Relaxed structures from a DFT study of Zn on Si's site in HfSiO4 (I41/amd)

They can include metastable forms and reference structures, such as a clean host or a free molecule. Learned potentials proposed many of the starting structures, and made any amorphous part.

A periodic cell (Hf42O168Si41Zn, charge -1, atomic moments summing to 0.9 μB), relaxed in r2SCAN:
252
Lattice="-13.1625 0 5.9708 -6.5812 -13.1625 0 3.2906 3.2906 14.927" pbc="T T T"
O -4.504 -8.218 0.322
Si -3.288 -4.936 0.746
O -6.498 -12.801 0.936
O -6.659 -10.233 0.935
O -9.845 -12.73 1.837
O -3.291 -6.153 1.825
O -3.287 -3.718 1.824
Zn -6.583 -11.517 2.238
Si -6.58 -4.933 2.237
Hf -3.276 -1.635 2.239
O -5.369 -8.251 2.641
O -1.21 -1.62 2.641
O -7.803 -8.242 2.653
O -5.355 -1.641 2.653
O -11.958 -11.514 3.325
O -7.795 -4.934 3.318
O -5.362 -4.934 3.316
O -7.866 -11.438 3.543
Si -6.581 -8.237 3.725
Hf -9.869 -4.939 3.728
Hf -3.29 -4.935 3.724
Si -6.572 -1.644 3.733
Hf -9.864 -11.506 3.777
O -3.299 -7.008 4.146
O -9.858 -2.865 4.135
O -3.281 -2.862 4.146
O -9.903 -9.431 4.158
O -9.868 -7.004 4.151
O -3.297 -0.431 4.155
O -13.166 -9.443 4.815
O -6.56 -9.421 4.84
O -13.162 -7.014 4.813
O -6.58 -7.005 4.795
O -6.574 -2.862 4.809
O -0.022 -0.451 4.84
O -6.579 -0.429 4.814
Hf -13.17 -11.517 5.224
Hf -6.585 -11.517 5.245
Si -9.88 -8.218 5.233
Hf -13.16 -4.943 5.23
Hf -6.582 -4.938 5.219
Si -9.86 -1.651 5.217
Si -3.291 -1.647 5.229
O -17.648 -11.495 5.608
O -11.086 -4.936 5.636
O -8.654 -4.933 5.637
O -4.507 -4.934 5.632
O -2.073 -4.934 5.632
O -15.234 -11.515 5.653
O -11.111 -11.514 5.663
O -8.672 -11.53 5.732
O -15.238 -8.234 6.303
O -11.094 -8.218 6.315
O -8.663 -8.227 6.311
O -4.501 -8.222 6.315
O -11.074 -1.676 6.291
O -8.646 -1.642 6.299
O -4.509 -1.648 6.307
O -2.082 -1.648 6.316
Si -16.465 -11.516 6.723
Hf -13.168 -8.231 6.721
Hf -6.582 -8.231 6.712
Si -9.871 -4.933 6.717
Si -3.29 -4.934 6.71
Hf -13.148 -1.635 6.674
Hf -6.581 -1.645 6.718
Si -9.907 -11.519 6.757
O -13.167 -10.301 7.137
O -13.165 -6.162 7.133
O -6.584 -6.153 7.121
O -13.159 -3.732 7.126
O -6.583 -3.72 7.125
O -6.583 0.427 7.136
O -6.589 -10.29 7.155
O -0.001 0.419 7.155
O -16.48 -10.304 7.807
O -9.906 -10.297 7.83
O -9.874 -6.15 7.796
O -3.288 -6.15 7.788
O -9.869 -3.719 7.798
O -3.294 -3.718 7.79
O -9.888 0.424 7.795
O -3.332 0.427 7.833
Si -13.167 -11.519 8.215
Hf -16.465 -8.236 8.208
Hf -9.877 -8.223 8.219
Hf -3.289 -8.223 8.213
Si -13.162 -4.94 8.208
Si -6.585 -4.938 8.201
Hf -9.877 -1.638 8.208
Hf -3.293 -1.643 8.217
Si -0.004 1.646 8.216
O -14.386 -8.229 8.624
O -11.952 -8.225 8.63
O -7.802 -8.223 8.626
O -5.364 -8.224 8.626
O -11.939 -1.631 8.624
O -7.798 -1.647 8.62
O -5.367 -1.646 8.625
O -1.218 -1.647 8.625
O -14.375 -11.52 9.296
O -11.951 -11.514 9.299
O -14.379 -4.939 9.287
O -11.946 -4.941 9.289
O -7.8 -4.937 9.284
O -5.366 -4.938 9.275
O -1.222 1.643 9.297
O 1.219 1.648 9.287
O -18.463 -11.599 9.513
Hf -16.467 -11.527 9.744
Si -13.171 -8.226 9.705
Si -6.583 -8.225 9.702
Hf -9.873 -4.934 9.699
Hf -3.29 -4.928 9.683
Si -13.161 -1.634 9.696
Si -6.585 -1.645 9.702
Si 0.002 -1.646 9.699
Hf -3.298 1.648 9.721
O -16.448 -9.439 10.126
O -9.87 -9.439 10.129
O -9.873 -7.008 10.12
O -3.287 -7.004 10.107
O -9.875 -2.869 10.119
O -3.292 -2.853 10.107
O -9.842 -0.442 10.126
O -3.288 -0.424 10.128
O -13.167 -9.441 10.787
O -6.584 -9.445 10.777
O -13.169 -7.009 10.782
O -6.584 -7.007 10.778
O -13.163 -2.866 10.765
O -6.586 -2.862 10.778
O -6.582 -0.431 10.785
O -0.001 -0.431 10.779
Si -16.453 -8.223 11.199
Si -9.87 -8.221 11.203
Si -3.29 -8.222 11.188
Hf -13.161 -4.933 11.19
Hf -6.583 -4.936 11.186
Si -9.865 -1.654 11.201
Si -3.289 -1.645 11.198
Hf -6.581 1.645 11.192
Hf -0.001 1.643 11.191
O -15.218 -11.519 11.631
O -11.088 -4.938 11.607
O -8.657 -4.938 11.605
O -4.507 -4.902 11.575
O -2.069 -4.895 11.57
O -4.506 1.648 11.617
O -2.074 1.646 11.615
O 2.073 1.603 11.579
O -17.658 -11.504 11.7
O -4.517 -8.22 12.249
O -15.234 -8.222 12.277
O -11.088 -8.223 12.278
O -8.653 -8.222 12.282
O -8.652 -1.654 12.284
O -11.083 -1.645 12.28
O -4.506 -1.645 12.274
O -2.071 -1.646 12.274
Si -3.285 -4.903 12.647
Hf -13.16 -8.225 12.689
Hf -6.576 -8.228 12.692
Si -9.872 -4.939 12.686
Hf -13.164 -1.64 12.683
Hf -6.579 -1.646 12.688
Hf 0.002 -1.647 12.686
Si -9.84 1.648 12.723
Si -3.289 1.647 12.695
O -13.154 -10.299 13.104
O -6.581 -10.308 13.089
O -13.158 -6.152 13.097
O -6.579 -6.148 13.095
O -13.159 -3.718 13.092
O -6.588 -3.718 13.091
O -6.573 0.427 13.103
O 0 0.425 13.098
O -3.275 -6.138 13.672
O -3.289 -3.7 13.742
O -16.413 -10.297 13.797
O -9.868 -10.298 13.772
O -9.872 -6.154 13.767
O -9.872 -3.724 13.767
O -9.838 0.425 13.794
O -3.286 0.43 13.771
Hf -9.868 -8.225 14.187
Hf -3.289 -8.225 14.159
Si -13.157 -4.933 14.172
Si -6.589 -4.931 14.174
Hf -9.868 -1.653 14.188
Hf -3.288 -1.643 14.186
Si -6.569 1.645 14.18
Si 0.002 1.644 14.176
O -14.375 -8.223 14.594
O -11.944 -8.227 14.595
O -7.801 -8.228 14.61
O -5.385 -8.249 14.565
O -7.793 -1.653 14.596
O -11.942 -1.648 14.595
O -5.362 -1.647 14.592
O -1.213 -1.641 14.592
O -14.376 -4.934 15.244
O -5.376 -4.906 15.249
O -11.943 -4.934 15.255
O -7.803 -4.941 15.256
O -7.782 1.644 15.26
O -5.353 1.645 15.26
O 1.217 1.637 15.251
O -1.212 1.653 15.259
Hf -3.301 -4.947 15.628
Si -13.16 -8.226 15.674
Si -6.569 -8.227 15.68
Hf -9.869 -4.94 15.675
Si -6.576 -1.651 15.674
Hf -9.862 1.637 15.674
Hf -3.282 1.649 15.679
O -16.454 -9.444 16.088
O -9.872 -9.442 16.091
O -9.876 -7.011 16.089
O -9.869 -2.871 16.087
O -3.291 -2.85 16.081
O -9.869 -0.443 16.088
O -3.286 -0.42 16.09
O -13.159 -9.446 16.749
O -13.161 -7.006 16.747
O -13.158 -2.861 16.75
O -6.573 -0.432 16.749
O -6.565 -7.005 16.752
O -6.579 -2.864 16.756
Si -9.877 -8.225 17.172
Hf -13.157 -4.934 17.157
Hf -6.575 -4.943 17.168
Si -9.869 -1.656 17.169
Hf -6.571 1.643 17.16
O -11.085 -4.936 17.579
O -8.654 -4.937 17.579
O -8.648 1.61 17.554
O -4.498 1.647 17.58
O -15.226 -8.226 18.22
O -11.097 -8.227 18.248
O -11.087 -1.654 18.245
O -8.652 -1.654 18.245
Si -9.872 1.611 18.624
Hf -13.167 -8.223 18.662
Si -9.869 -4.939 18.659
O -13.159 -6.144 19.058
O -13.159 -3.717 19.067
O -6.58 2.857 19.065
O -9.883 2.848 19.646
O -9.867 0.407 19.717
Si -13.161 -4.935 20.145
O -11.945 -1.649 20.563

A periodic cell (Hf16O64Si15Zn, net moment 2 μB), relaxed in HSE06:
96
Lattice="6.5812 -6.5812 5.9708 6.5812 6.5812 5.9708 -6.5812 -6.5812 5.9708" pbc="T T T"
O -1.21 -1.612 2.647
O 1.209 -1.609 2.662
Si -0.008 -1.631 3.73
Hf 3.346 1.629 3.78
O 3.284 -2.858 4.147
O 3.313 -0.438 4.154
O 0.003 -2.852 4.8
O -0.062 -0.427 4.821
Hf 0.004 -4.942 5.221
Si 3.282 -1.649 5.224
O 4.479 -4.953 5.608
O -4.487 -4.925 5.62
O -2.071 -4.934 5.661
O 2.07 -4.944 5.662
O 4.519 1.644 5.666
O 2.098 1.666 5.745
O 2.065 -1.634 6.293
O 4.487 -1.623 6.298
Si -3.3 -4.941 6.723
Si 3.305 -4.935 6.721
Hf -0.01 -1.662 6.719
Hf 6.57 -1.639 6.665
Hf 6.581 4.943 6.698
Si 3.327 1.652 6.771
O 6.617 -6.188 6.922
O 6.521 -3.639 6.878
O -0.004 -6.146 7.117
O -0.005 -3.729 7.122
O 6.58 0.443 7.141
O 6.584 2.861 7.151
O -3.308 -6.154 7.798
O 3.321 -6.138 7.813
O -3.341 -3.74 7.813
O 3.3 -3.723 7.799
O 3.328 0.432 7.83
O 3.344 2.866 7.833
Hf -3.299 -8.227 8.209
Hf 3.299 -8.22 8.207
Si -0.01 -4.939 8.194
Zn 6.812 -4.842 8.155
Hf 3.292 -1.648 8.206
Si 6.582 1.647 8.223
O -1.216 -8.176 8.588
O 1.22 -8.158 8.592
O -1.22 -1.687 8.611
O 1.21 -1.682 8.613
O 5.358 -1.666 8.619
O 7.783 -1.699 8.614
O -1.205 -4.938 9.281
O 1.196 -4.935 9.277
O 5.377 1.641 9.308
O 7.79 1.638 9.304
O 5.324 -4.871 9.407
O 7.878 -5.064 9.542
Si 0 -8.177 9.656
Hf 3.202 -4.939 9.735
Si -0.006 -1.67 9.684
Si 6.571 -1.675 9.687
Hf 3.296 1.647 9.73
Hf 9.867 1.637 9.718
O 3.291 -9.423 10.116
O 3.305 -7 10.131
O 3.294 -2.874 10.124
O 9.875 -2.875 10.128
O 9.858 -0.451 10.11
O 3.287 -0.445 10.124
O 0.004 -9.409 10.67
O -0.014 -0.444 10.72
O -0.005 -6.986 10.761
O 0 -2.873 10.774
O 6.553 -2.907 10.751
O 6.587 -0.464 10.77
Hf -0.011 -11.495 11.161
Si 3.291 -8.221 11.199
Hf -0.003 -4.928 11.216
Si 3.289 -1.655 11.197
Si 9.869 -1.655 11.193
Hf 6.608 -4.96 11.291
O 2.066 -4.936 11.624
O 4.492 -4.941 11.659
O 2.075 -8.204 12.263
O 4.495 -8.242 12.282
O 2.08 -1.672 12.271
O 4.504 -1.658 12.264
O 8.656 -1.661 12.265
O 11.078 -1.654 12.269
Si 3.279 -4.94 12.714
Hf 6.578 -1.638 12.676
O 6.584 -6.159 13.132
O 6.587 -3.714 13.126
O 3.263 -6.157 13.78
O 3.263 -3.726 13.783
Hf 3.275 -8.239 14.181
Si 6.585 -4.933 14.195
O 5.356 -4.935 15.24
O 7.809 -4.935 15.246

A periodic cell (Hf16O64Si15Zn, charge -2), relaxed in HSE06:
96
Lattice="6.5812 -6.5812 5.9708 6.5812 6.5812 5.9708 -6.5812 -6.5812 5.9708" pbc="T T T"
O -1.217 -1.623 2.659
O 1.218 -1.622 2.659
Si 0 -1.635 3.722
Hf 3.249 1.645 3.795
O 3.29 -2.857 4.154
O 3.312 -0.441 4.151
O 0 -2.865 4.789
O -0.001 -0.462 4.838
Hf 0.001 -4.937 5.225
Si 3.292 -1.645 5.224
O -4.475 -4.937 5.613
O 4.476 -4.936 5.613
O -2.072 -4.936 5.66
O 2.072 -4.936 5.66
O 4.524 1.645 5.67
O 2.096 1.646 5.766
O 2.08 -1.647 6.295
O 4.496 -1.625 6.298
Si -3.301 -4.937 6.728
Si 3.302 -4.937 6.728
Hf 6.581 -1.687 6.655
Hf 0.001 -1.646 6.702
Hf 6.581 4.979 6.655
Si 3.333 1.645 6.769
O 6.581 -6.243 6.893
O 6.582 -3.628 6.892
O 0 -6.144 7.118
O 0 -3.729 7.118
O 6.582 0.431 7.146
O 6.582 2.859 7.146
O -3.312 -6.154 7.791
O 3.314 -6.154 7.79
O -3.315 -3.719 7.791
O 3.315 -3.719 7.791
O 3.343 0.424 7.832
O 3.343 2.865 7.833
Hf -3.303 -8.214 8.21
Hf 3.304 -8.214 8.209
Si 0 -4.936 8.209
Zn 6.582 -4.932 8.21
Hf 3.304 -1.659 8.21
Si 6.582 1.645 8.211
O -1.22 -8.175 8.587
O 1.221 -8.175 8.587
O -1.22 -1.698 8.588
O 1.221 -1.698 8.588
O 5.364 -1.669 8.63
O 7.799 -1.669 8.629
O -1.214 -4.936 9.274
O 1.214 -4.936 9.275
O 5.374 1.645 9.302
O 7.789 1.645 9.302
O 5.274 -4.938 9.528
O 7.89 -4.941 9.528
Si 0 -8.185 9.651
Si 0 -1.687 9.652
Si 6.582 -1.657 9.692
Hf 3.291 1.644 9.719
Hf 9.872 1.645 9.72
Hf 3.334 -4.936 9.765
O 3.292 -9.438 10.125
O 3.271 -7.022 10.122
O 3.27 -2.851 10.122
O 9.892 -2.851 10.122
O 3.292 -0.435 10.125
O 9.872 -0.435 10.125
O 0 -9.422 10.654
O 0.001 -0.45 10.655
O 0 -6.994 10.751
O 0 -2.879 10.751
O 6.582 -2.832 10.806
O 6.581 -0.428 10.76
Hf 0 -11.518 11.206
Si 3.29 -8.226 11.196
Hf 0 -4.935 11.195
Hf 6.582 -4.937 11.185
Si 3.29 -1.647 11.196
Si 9.874 -1.647 11.195
O 2.058 -4.937 11.64
O 4.486 -4.936 11.736
O 2.086 -8.206 12.269
O 4.501 -8.228 12.266
O 2.086 -1.666 12.269
O 11.078 -1.666 12.269
O 4.502 -1.646 12.266
O 8.661 -1.645 12.266
Si 3.249 -4.936 12.739
Hf 6.582 -1.646 12.671
O 6.582 -6.167 13.128
O 6.581 -3.705 13.128
O 3.239 -6.157 13.803
O 3.239 -3.716 13.803
Hf 3.278 -8.24 14.182
Si 6.582 -4.936 14.181
O 5.35 -4.936 15.234
O 7.813 -4.936 15.234

A periodic cell (Hf16O64Si15Zn, charge -1, net moment 1 μB), relaxed in HSE06:
96
Lattice="6.5812 -6.5812 5.9708 6.5812 6.5812 5.9708 -6.5812 -6.5812 5.9708" pbc="T T T"
O -1.2 -1.606 2.642
O 1.222 -1.63 2.667
Si 0.001 -1.633 3.729
Hf 3.277 1.633 3.768
O 3.321 -0.444 4.147
O 3.297 -2.863 4.158
O -0.003 -2.863 4.792
O -0.035 -0.453 4.838
Hf -0.001 -4.937 5.223
Si 3.291 -1.646 5.226
O 4.484 -4.972 5.611
O -4.483 -4.901 5.613
O -2.072 -4.932 5.66
O 2.074 -4.941 5.659
O 4.52 1.642 5.657
O 2.095 1.66 5.729
O 2.074 -1.64 6.293
O 4.494 -1.617 6.304
Si -3.303 -4.937 6.722
Si 3.305 -4.935 6.721
Hf 6.571 -1.659 6.681
Hf -0.009 -1.65 6.703
Hf 6.595 4.95 6.681
Si 3.325 1.651 6.754
O 6.69 -6.211 6.911
O 6.472 -3.662 6.911
O 0.004 -6.145 7.122
O -0.001 -3.728 7.122
O 6.577 0.433 7.143
O 6.587 2.857 7.143
O -3.305 -6.158 7.785
O 3.331 -6.137 7.808
O -3.33 -3.735 7.809
O 3.307 -3.715 7.785
O 3.324 0.435 7.823
O 3.339 2.869 7.821
Hf -3.293 -8.224 8.208
Hf 3.308 -8.211 8.212
Si 0.001 -4.936 8.205
Zn 6.584 -4.934 8.211
Hf 3.295 -1.648 8.213
Si 6.582 1.646 8.216
O -1.21 -8.194 8.598
O 1.225 -8.179 8.6
O -1.224 -1.694 8.601
O 1.211 -1.679 8.598
O 5.361 -1.661 8.636
O 7.783 -1.686 8.614
O -1.211 -4.942 9.279
O 1.213 -4.931 9.278
O 5.372 1.648 9.298
O 7.792 1.644 9.299
O 7.856 -5.047 9.511
O 5.309 -4.827 9.509
Si 0.007 -8.194 9.667
Hf 3.306 -4.924 9.742
Si -0.005 -1.679 9.667
Si 6.581 -1.659 9.7
Hf 9.868 1.636 9.715
Hf 3.296 1.653 9.72
O 3.302 -9.426 10.113
O 3.288 -7.007 10.127
O 9.877 -2.864 10.127
O 3.263 -2.848 10.118
O 3.286 -0.427 10.129
O 9.862 -0.448 10.113
O 0.015 -9.425 10.691
O -0.015 -0.448 10.691
O -0.002 -6.998 10.764
O 0.003 -2.875 10.763
O 6.618 -2.839 10.809
O 6.587 -0.428 10.762
Hf 0.002 -11.518 11.174
Si 3.287 -8.222 11.196
Hf 0.003 -4.936 11.197
Hf 6.581 -4.936 11.219
Si 9.877 -1.65 11.197
Si 3.292 -1.645 11.196
O 2.063 -4.934 11.629
O 4.489 -4.952 11.701
O 2.072 -8.223 12.264
O 4.49 -8.238 12.279
O 2.088 -1.674 12.273
O 4.51 -1.651 12.262
O 8.674 -1.634 12.28
O 11.092 -1.649 12.265
Si 3.258 -4.943 12.725
Hf 6.589 -1.642 12.673
O 6.581 -6.163 13.125
O 6.584 -3.71 13.125
O 3.244 -6.162 13.791
O 3.26 -3.725 13.794
Hf 3.275 -8.243 14.179
Si 6.582 -4.936 14.181
O 5.357 -4.938 15.238
O 7.808 -4.934 15.237

A periodic cell (Hf16O64Si15Zn, charge -2), relaxed in DD-RSH-CAM:
96
Lattice="6.5812 -6.5812 5.9708 6.5812 6.5812 5.9708 -6.5812 -6.5812 5.9708" pbc="T T T"
O -1.21 -1.623 2.661
O 1.21 -1.623 2.661
Si 0 -1.638 3.722
Hf 3.247 1.645 3.801
O 3.29 -2.849 4.156
O 3.31 -0.448 4.154
O 0 -2.859 4.788
O -0.001 -0.471 4.835
Hf 0 -4.937 5.225
Si 3.292 -1.645 5.225
O -4.466 -4.937 5.616
O 4.466 -4.936 5.615
O -2.078 -4.936 5.662
O 2.078 -4.937 5.662
O 4.518 1.645 5.675
O 2.107 1.646 5.771
O 2.088 -1.647 6.293
O 4.489 -1.627 6.296
Hf 6.581 -1.689 6.649
Hf 6.581 4.981 6.65
Si -3.298 -4.937 6.728
Si 3.299 -4.937 6.728
Hf 0.001 -1.646 6.7
Si 3.335 1.645 6.773
O 6.581 -6.243 6.881
O 6.582 -3.628 6.88
O 0 -6.137 7.12
O 0 -3.736 7.12
O 6.582 0.44 7.146
O 6.582 2.851 7.146
O -3.312 -6.147 7.789
O 3.313 -6.147 7.789
O -3.314 -3.727 7.789
O 3.314 -3.727 7.789
O 3.344 0.432 7.834
O 3.344 2.858 7.834
Hf -3.304 -8.213 8.21
Hf 3.305 -8.213 8.21
Si 0 -4.936 8.209
Zn 6.582 -4.932 8.21
Hf 3.305 -1.66 8.21
Si 6.582 1.645 8.211
O -1.213 -8.174 8.585
O 1.214 -8.174 8.586
O -1.213 -1.699 8.586
O 1.213 -1.699 8.586
O 5.371 -1.669 8.631
O 7.792 -1.668 8.631
O -1.205 -4.936 9.274
O 1.206 -4.936 9.274
O 5.381 1.645 9.3
O 7.782 1.645 9.3
O 5.274 -4.938 9.54
O 7.89 -4.94 9.54
Si 0 -8.183 9.647
Si 0 -1.69 9.648
Si 6.582 -1.654 9.692
Hf 3.291 1.645 9.721
Hf 9.872 1.645 9.721
Hf 3.335 -4.936 9.771
O 3.292 -9.43 10.127
O 3.273 -7.029 10.124
O 3.273 -2.844 10.124
O 9.89 -2.844 10.124
O 3.292 -0.443 10.127
O 9.871 -0.443 10.127
O 0 -9.411 10.648
O 0.001 -0.462 10.649
O 0 -7 10.746
O 0 -2.873 10.746
O 6.582 -2.822 10.804
O 6.581 -0.433 10.759
Hf 0 -11.518 11.205
Si 3.29 -8.226 11.196
Hf 0 -4.936 11.195
Hf 6.582 -4.937 11.186
Si 3.29 -1.647 11.196
Si 9.873 -1.647 11.195
O 2.064 -4.937 11.645
O 4.475 -4.936 11.742
O 2.093 -8.208 12.266
O 4.494 -8.229 12.265
O 2.093 -1.663 12.267
O 11.07 -1.664 12.267
O 4.494 -1.645 12.264
O 8.669 -1.645 12.264
Si 3.247 -4.936 12.743
Hf 6.582 -1.646 12.669
O 6.582 -6.16 13.129
O 6.582 -3.712 13.13
O 3.238 -6.149 13.805
O 3.238 -3.724 13.805
Hf 3.277 -8.241 14.181
Si 6.582 -4.936 14.181
O 5.358 -4.936 15.232
O 7.806 -4.936 15.232

A periodic cell (Hf16O64Si15Zn, net moment 2 μB), relaxed in HSE06:
96
Lattice="6.5812 -6.5812 5.9708 6.5812 6.5812 5.9708 -6.5812 -6.5812 5.9708" pbc="T T T"
O -1.214 -1.612 2.651
O 1.215 -1.612 2.651
Si 0 -1.621 3.716
Hf 3.39 1.645 3.777
O 3.288 -2.843 4.145
O 3.28 -0.416 4.156
O 0 -2.83 4.802
O 0 -0.385 4.779
Hf 0 -4.936 5.218
Si 3.284 -1.637 5.223
O -4.481 -4.937 5.618
O 4.481 -4.936 5.618
O -2.071 -4.936 5.663
O 2.072 -4.936 5.662
O 2.09 1.645 5.729
O 4.517 1.645 5.662
O 2.07 -1.633 6.293
O 4.492 -1.618 6.295
Si -3.302 -4.937 6.725
Si 3.303 -4.936 6.725
Hf 0 -1.662 6.714
Hf 6.582 -1.663 6.662
Hf 6.582 4.953 6.661
Si 3.314 1.645 6.762
O 6.581 -6.236 6.899
O 6.581 -3.637 6.899
O 0 -6.145 7.115
O 0 -3.728 7.115
O 6.582 0.436 7.148
O 6.582 2.853 7.148
O -3.316 -6.142 7.81
O 3.317 -6.142 7.81
O -3.316 -3.731 7.81
O 3.317 -3.731 7.81
O 3.33 0.43 7.826
O 3.33 2.86 7.826
Zn 6.582 -4.937 8.148
Hf -3.302 -8.224 8.204
Hf 3.302 -8.224 8.205
Si 0 -4.936 8.188
Hf 3.303 -1.649 8.204
Si 6.582 1.645 8.223
O -1.218 -8.165 8.596
O 1.219 -8.165 8.596
O -1.218 -1.709 8.596
O 1.219 -1.709 8.596
O 5.367 -1.68 8.622
O 7.796 -1.68 8.622
O -1.198 -4.936 9.273
O 1.198 -4.936 9.273
O 5.376 1.645 9.31
O 7.787 1.645 9.311
O 5.307 -4.937 9.481
O 7.856 -4.937 9.481
Si 0 -8.182 9.664
Hf 3.191 -4.936 9.748
Si 0 -1.691 9.664
Si 6.582 -1.671 9.687
Hf 3.295 1.645 9.73
Hf 9.868 1.645 9.729
O 3.294 -9.424 10.116
O 3.302 -6.997 10.127
O 3.301 -2.875 10.127
O 9.862 -2.875 10.127
O 3.294 -0.449 10.116
O 9.87 -0.449 10.116
O 0 -9.416 10.676
O 0 -0.457 10.676
O 0 -6.986 10.762
O 0 -2.887 10.762
O 6.582 -2.907 10.75
O 6.582 -0.461 10.773
Hf 0.001 -11.518 11.186
Si 3.298 -8.218 11.194
Hf 0.001 -4.936 11.227
Si 3.298 -1.654 11.194
Si 9.865 -1.655 11.194
Hf 6.582 -4.936 11.328
O 2.065 -4.936 11.633
O 4.492 -4.937 11.7
O 2.09 -8.2 12.265
O 4.511 -8.215 12.264
O 2.09 -1.673 12.265
O 4.512 -1.658 12.264
O 8.652 -1.658 12.264
O 11.073 -1.673 12.266
Si 3.268 -4.937 12.733
Hf 6.581 -1.629 12.685
O 6.582 -6.164 13.142
O 6.582 -3.709 13.142
O 3.252 -6.152 13.797
O 3.252 -3.721 13.797
Hf 3.279 -8.23 14.175
Si 6.582 -4.936 14.206
O 5.355 -4.936 15.25
O 7.808 -4.936 15.25

A periodic cell (Hf16O64Si15Zn, charge -1, net moment 1 μB), relaxed in HSE06:
96
Lattice="6.5812 -6.5812 5.9708 6.5812 6.5812 5.9708 -6.5812 -6.5812 5.9708" pbc="T T T"
O -1.223 -1.62 2.656
O 1.212 -1.611 2.659
Si -0.008 -1.625 3.72
Hf 3.277 1.646 3.803
O 3.282 -2.856 4.144
O 3.314 -0.437 4.157
O 0.005 -2.846 4.796
O -0.05 -0.421 4.81
Hf 0.006 -4.936 5.218
Si 3.285 -1.647 5.222
O -4.481 -4.937 5.622
O 4.474 -4.935 5.611
O -2.072 -4.938 5.665
O 2.07 -4.934 5.663
O 4.523 1.645 5.674
O 2.103 1.643 5.805
O 2.07 -1.634 6.291
O 4.488 -1.634 6.299
Si -3.302 -4.936 6.731
Si 3.302 -4.937 6.725
Hf -0.006 -1.651 6.702
Hf 6.576 -1.683 6.661
Hf 6.575 4.969 6.659
Si 3.35 1.644 6.792
O 6.562 -6.242 6.902
O 6.563 -3.634 6.906
O -0.006 -6.144 7.117
O -0.007 -3.728 7.117
O 6.579 0.432 7.147
O 6.58 2.857 7.146
O -3.326 -6.149 7.801
O 3.3 -6.146 7.804
O -3.322 -3.721 7.798
O 3.305 -3.729 7.807
O 3.361 0.424 7.848
O 3.359 2.865 7.848
Hf -3.308 -8.215 8.211
Hf 3.302 -8.221 8.204
Si -0.022 -4.936 8.199
Zn 6.776 -4.942 8.17
Hf 3.303 -1.652 8.205
Si 6.585 1.645 8.216
O -1.218 -8.175 8.588
O 1.219 -8.168 8.593
O -1.217 -1.698 8.586
O 1.22 -1.708 8.593
O 5.36 -1.672 8.625
O 7.795 -1.681 8.632
O -1.218 -4.936 9.277
O 1.195 -4.936 9.273
O 5.383 1.646 9.314
O 7.797 1.645 9.298
O 5.301 -4.944 9.405
O 7.894 -4.926 9.587
Si -0.002 -8.184 9.657
Hf 3.205 -4.936 9.745
Si -0.002 -1.69 9.656
Si 6.574 -1.666 9.691
Hf 3.299 1.645 9.737
Hf 9.874 1.646 9.714
O 3.285 -9.426 10.125
O 3.295 -7.002 10.124
O 3.296 -2.871 10.125
O 9.899 -2.854 10.127
O 3.286 -0.448 10.124
O 9.864 -0.434 10.117
O -0.004 -9.418 10.666
O -0.004 -0.454 10.664
O -0.001 -6.989 10.755
O -0.002 -2.884 10.754
O 6.526 -2.867 10.783
O 6.585 -0.444 10.766
Hf -0.01 -11.518 11.205
Si 3.29 -8.217 11.197
Hf -0.013 -4.936 11.217
Si 3.291 -1.654 11.198
Si 9.867 -1.644 11.192
Hf 6.648 -4.934 11.254
O 2.067 -4.937 11.627
O 4.497 -4.936 11.658
O 2.082 -8.192 12.267
O 4.5 -8.227 12.268
O 2.082 -1.679 12.265
O 8.65 -1.659 12.26
O 11.068 -1.658 12.27
O 4.499 -1.642 12.271
Si 3.287 -4.936 12.711
Hf 6.574 -1.639 12.673
O 6.59 -6.161 13.133
O 6.59 -3.711 13.133
O 3.272 -6.152 13.781
O 3.271 -3.72 13.78
Hf 3.275 -8.238 14.182
Si 6.592 -4.936 14.198
O 5.36 -4.935 15.242
O 7.819 -4.936 15.247
